Magnetic moments of GdPt2Ga2 (P4/nmm)

The starting structure is that of EuPt2Ge2 (P21/m), with Eu replaced by Gd, and Ge replaced by Ga.

Method
VASP relaxed the atoms and the lattice in PBE+U, with PBE PAW potentials (Ga_d, Gd, Pt), a 520 eV cutoff, Gaussian smearing of 0.1 eV, U = 6 eV on Gd f and 6×6×1 k-points along the computed cell's own vectors. The spins are collinear and spin–orbit coupling is left out, so no moment has an orbital part. An atom's moment is the part within a sphere round it, so the atoms' moments needn't add up to the cell's. In a test, a search of spin orders like the one below ended with antiparallel spins for three in four known antiferromagnets, and with parallel ones for seven in eight ferromagnets.

Computing times, on virtual CPUs of a shared server
Method | k-points | Work | Runs | Total CPU time
PBE+U (VASP) | 6×6×1 | 1 cell of 20 atoms, relaxed | 10 | 26 h
A total includes any relaxation, mostly from another method's geometry, and further runs for band edges, spin states, other properties or references, whose cells and meshes can differ.

The PBE+U formation energy is against the pure elements, each relaxed by the same method, and has no fitted corrections. In a test on known compounds, such values lay typically 0.05 eV per atom from measured enthalpies, and over 0.18 in one case of ten. It doesn't show whether the crystal is stable against other compounds.

Structure
The crystal is tetragonal (P4/nmm). Its 20-atom cell in JSON:
{"lattice_angstrom": [[4.1517, 0.0, 0.0112], [0.0, 4.1518, 0.0], [-0.0591, 0.0, 21.9782]], "species": ["Ga", "Ga", "Ga", "Ga", "Ga", "Ga", "Ga", "Ga", "Gd", "Gd", "Gd", "Gd", "Pt", "Pt", "Pt", "Pt", "Pt", "Pt", "Pt", "Pt"], "fractional": [[0.75, 0.75, 0.4328], [0.25, 0.25, 0.0672], [0.25, 0.75, 0.25], [0.75, 0.25, 0.25], [0.75, 0.75, 0.9328], [0.25, 0.25, 0.5672], [0.25, 0.75, 0.75], [0.75, 0.25, 0.75], [0.75, 0.75, 0.1261], [0.25, 0.25, 0.3739], [0.75, 0.75, 0.6261], [0.25, 0.25, 0.8739], [0.75, 0.75, 0.3196], [0.25, 0.25, 0.1804], [0.25, 0.75, 0.0], [0.75, 0.25, 0.5], [0.75, 0.75, 0.8196], [0.25, 0.25, 0.6804], [0.25, 0.75, 0.5], [0.75, 0.25, 0.0]]}

Spin moments in μB, in the same order of atoms:
PBE+U: 0.00 0.00 0.01 0.01 0.00 0.00 −0.01 −0.01 6.92 6.92 −6.92 −6.92 0.00 0.00 0.00 0.00 0.00 0.00 0.00 0.00

Results
Net spin moment of the 20-atom cell: PBE+U gives 0.00 μB
Formation energy: PBE+U gives −0.928 eV/atom
Volume: PBE+U gives 18.94 Å³ per atom

In PBE+U the state given has antiparallel spins that cancel, and no gap or one of under 0.1 eV. Its spins started with sizes of 7 μB on Gd. The cell was doubled to hold this order. The crystal was first relaxed from a start with parallel spins, and two other patterns of signs were then tried at that geometry. The lower lay 3 meV per atom of Gd below the first state, so it was relaxed in its turn and is the one given. The first had parallel spins, with a net moment of 29.03 μB for this cell. So small a difference leaves the true order open. The relaxation kept the symmetry of the atoms and their starting spins. Any distortions of under 0.02 Å were then averaged out. The crystal started in the space group P21/m and ended in P4/nmm. That change may belong to this one state at 0 K, and need not be seen in a sample.